TaTiNbAu (P4mm)

TaTiNbAu was built from HfTiNbAu (P4mm) by replacing Hf by Ta.

How was it computed?
We optimised the atoms and lattice with plane-wave r2SCAN in our DFT code, keeping the symmetry. We then ran RPA@r2SCAN (VASP) on the result. For comparison we relaxed it with the hybrid HSE06 (our DFT code) and PBEsol (our DFT code).

Computing times, on virtual CPUs of a shared Intel Xeon server
Method | k-points | One run
r2SCAN (our DFT code) | 11×11×6 | 87 s on 1 CPU
r2SCAN (VASP) | 11×11×6 | not given
PBEsol (our DFT code) | 11×11×6 | 58 s on 1 CPU
r2SCAN+SOC (VASP) | 11×11×6 | not given
rSCAN (VASP) | 11×11×6 | not given
M06-SX (VASP) | 10×10×6 | not given
HSE06 (our DFT code) | 9×9×5 | 2.5 min on 2 CPUs
RPA@r2SCAN (VASP) | n/a | not given
PBEsol+DMFT (w2dynamics) | 16×16×8 | not given
One run is the wall time to compute the 4-atom cell from scratch, at fixed geometry with those k-points, plus any analysis of its bands, orbitals and charges, which differs between methods. M06-SX (VASP) takes its exact exchange from every second k-point along each axis. The RPA's time for a cell covers about twenty starts of its program, on the primitive cell and several k-meshes, which count as one run. DMFT's k-points and times are for primitive cells, which can have fewer atoms, and one run covers its bands and all the iterations of its loop.

The RPA's numerical error is about 5 meV per atom in a crystal with a clear gap and 15 in one without, or at times three times that, so it doesn't resolve smaller differences. HSE06 tends to make a metal's bands too wide and its moments too large, so a GGA is often nearer to measurement. The density of states is a broadened average over interpolated bands, and can be 20% or more from the value at the Fermi level itself.

What does the calculation predict?
Formation energy (eV/atom): r2SCAN gives −0.170, HSE06 gives −0.142, PBEsol gives −0.180, RPA@r2SCAN gives −0.129
Volume per atom (Å³): r2SCAN gives 17.42, HSE06 gives 17.36, PBEsol gives 17.02
Bulk modulus (GPa): PBEsol gives 177
Density of states at E_F (states/eV per atom): r2SCAN gives 0.87, HSE06 gives 0.71, PBEsol gives 0.91
Shear modulus (GPa): PBEsol gives 57
Debye temperature from elasticity (K): PBEsol gives 276
Highest phonon at Γ (cm⁻¹): r2SCAN gives 258, PBEsol gives 259

It has no band gap in r2SCAN. It has none in M06-SX or HSE06 either. Dynamical mean-field theory (PBEsol+DMFT in w2dynamics; U = 3 eV and J = 0.48 eV on Nb d; U = 3.7 eV and J = 0.57 eV on Ti d) describes the paramagnet at 600 K. Such results depend on U and J. The paramagnet is a Fermi liquid. It has a mass enhancement of 1.1 and no large unscreened d moment.

What is known of its stability?
At 0 K, r2SCAN finds no imaginary vibration at the zone centre.

Where are the atoms?
The crystal is tetragonal (P4mm). Its primitive cell in JSON:
{"lattice_angstrom": [[3.3343, 0.0, 0.0], [0.0, 3.3343, 0.0], [0.0, 0.0, 6.2674]], "species": ["Ti", "Nb", "Ta", "Au"], "fractional": [[0.0, 0.0, 0.4883], [0.5, 0.5, 0.2461], [0.0, 0.0, 0.0087], [0.5, 0.5, 0.7395]]}